Relaxed structures: WZrS3Se

One point defect at a time was put into WZrS3Se: S-on-Se antisite; W vacancy; Zr-on-W antisite. The perfect cell has 24 atoms. Its lattice was held, and the atoms relaxed.

WZrS3Se (P3m1), relaxed in r2SCAN+D3(BJ) (VASP):
{"group": "P3m1", "cell": {"a": 3.392, "c": 12.454}, "sites": [["S", "1a", 0, 0, 0.6183], ["S", "1a", 0, 0, 0.8767], ["S", "1c", "2/3", "1/3", 0.3754], ["Se", "1c", "2/3", "1/3", 0.1251], ["W", "1a", 0, 0, 0.2575], ["Zr", "1c", "2/3", "1/3", 0.747]]}

A neutral S-on-Se antisite in WZrS3Se (P3m1), 24-atom cell, relaxed in r2SCAN+D3(BJ) (VASP):
{"group": "P3m1", "cell": {"a": 6.784, "c": 12.454}, "sites": [["S", "1a", 0, 0, 0.6232], ["S", "1a", 0, 0, 0.864], ["S", "1c", "2/3", "1/3", 0.1255], ["S", "1c", "2/3", "1/3", 0.3839], ["S", "3d", 0.0006, 0.5003, 0.6266], ["S", "3d", 0.1643, 0.3287, 0.3805], ["S", "3d", 0.169, 0.338, 0.122], ["Se", "3d", 0.5001, 0.0001, 0.8765], ["W", "1c", "2/3", "1/3", 0.7441], ["W", "3d", 0.1644, 0.3289, 0.7442], ["Zr", "1a", 0, 0, 0.2435], ["Zr", "3d", 0.5, 0, 0.2554]]}

A neutral S-on-Se antisite in WZrS3Se (P3m1), 24-atom cell, relaxed in PBE+D3(BJ) (VASP):
{"group": "P3m1", "cell": {"a": 6.741, "c": 12.177}, "sites": [["S", "1a", 0, 0, 0.6196], ["S", "1a", 0, 0, 0.8677], ["S", "1c", "2/3", "1/3", 0.1195], ["S", "1c", "2/3", "1/3", 0.3855], ["S", "3d", 0.0007, 0.5004, 0.6231], ["S", "3d", 0.1661, 0.3323, 0.3848], ["S", "3d", 0.167, 0.3341, 0.1185], ["Se", "3d", 0.5, 0, 0.881], ["W", "1c", "2/3", "1/3", 0.7439], ["W", "3d", 0.1645, 0.329, 0.7441], ["Zr", "1a", 0, 0, 0.2503], ["Zr", "3d", 0.0001, 0.5001, 0.2529]]}

A neutral W vacancy in WZrS3Se (P3m1), 24-atom cell, relaxed in r2SCAN+D3(BJ) (VASP):
{"group": "P3m1", "cell": {"a": 6.784, "c": 12.454}, "sites": [["S", "1b", "1/3", "2/3", 0.124], ["S", "1b", "1/3", "2/3", 0.3827], ["S", "1c", "2/3", "1/3", 0.6234], ["S", "3d", 0.1655, 0.331, 0.6259], ["S", "3d", 0.3319, 0.1659, 0.3837], ["S", "3d", 0.335, 0.1675, 0.1253], ["Se", "1c", "2/3", "1/3", 0.8638], ["Se", "3d", 0.1551, 0.3101, 0.8784], ["W", "3d", 0.3121, 0.1561, 0.7355], ["Zr", "1c", "2/3", "1/3", 0.2559], ["Zr", "3d", 0.1666, 0.3331, 0.2538]]}

A neutral W vacancy in WZrS3Se (P3m1), 24-atom cell, relaxed in PBE+D3(BJ) (VASP):
{"group": "P3m1", "cell": {"a": 6.741, "c": 12.177}, "sites": [["S", "1b", "1/3", "2/3", 0.119], ["S", "1b", "1/3", "2/3", 0.3856], ["S", "1c", "2/3", "1/3", 0.6192], ["S", "3d", 0.1681, 0.3362, 0.624], ["S", "3d", 0.3312, 0.1656, 0.3871], ["S", "3d", 0.3359, 0.1679, 0.1207], ["Se", "1c", "2/3", "1/3", 0.8689], ["Se", "3d", 0.1553, 0.3106, 0.8829], ["W", "3d", 0.3163, 0.1581, 0.7351], ["Zr", "1c", "2/3", "1/3", 0.256], ["Zr", "3d", 0.1665, 0.333, 0.2531]]}

A neutral Zr-on-W antisite in WZrS3Se (P3m1), 24-atom cell, relaxed in r2SCAN+D3(BJ) (VASP):
{"group": "P3m1", "cell": {"a": 6.784, "c": 12.454}, "sites": [["S", "1b", "1/3", "2/3", 0.128], ["S", "1b", "1/3", "2/3", 0.3865], ["S", "1c", "2/3", "1/3", 0.6255], ["S", "3d", 0.1578, 0.3155, 0.6211], ["S", "3d", 0.3267, 0.1633, 0.1237], ["S", "3d", 0.3398, 0.1699, 0.3818], ["Se", "1c", "2/3", "1/3", 0.8726], ["Se", "3d", 0.1614, 0.3228, 0.8766], ["W", "3d", 0.3282, 0.1641, 0.7413], ["Zr", "1b", "1/3", "2/3", 0.7375], ["Zr", "1c", "2/3", "1/3", 0.2417], ["Zr", "3d", 0.1667, 0.3335, 0.2583]]}

A neutral Zr-on-W antisite in WZrS3Se (P3m1), 24-atom cell, relaxed in PBE+D3(BJ) (VASP):
{"group": "P3m1", "cell": {"a": 6.741, "c": 12.177}, "sites": [["S", "1a", 0, 0, 0.1251], ["S", "1a", 0, 0, 0.3914], ["S", "1b", "1/3", "2/3", 0.6215], ["S", "3d", 0.009, 0.5045, 0.3853], ["S", "3d", 0.3507, 0.1754, 0.6169], ["S", "3d", 0.5047, 0.0094, 0.1195], ["Se", "1b", "1/3", "2/3", 0.8771], ["Se", "3d", 0.3429, 0.1714, 0.881], ["W", "3d", 0.5023, 0.0046, 0.7409], ["Zr", "1a", 0, 0, 0.7369], ["Zr", "1b", "1/3", "2/3", 0.2377], ["Zr", "3d", 0.333, 0.1665, 0.2598]]}
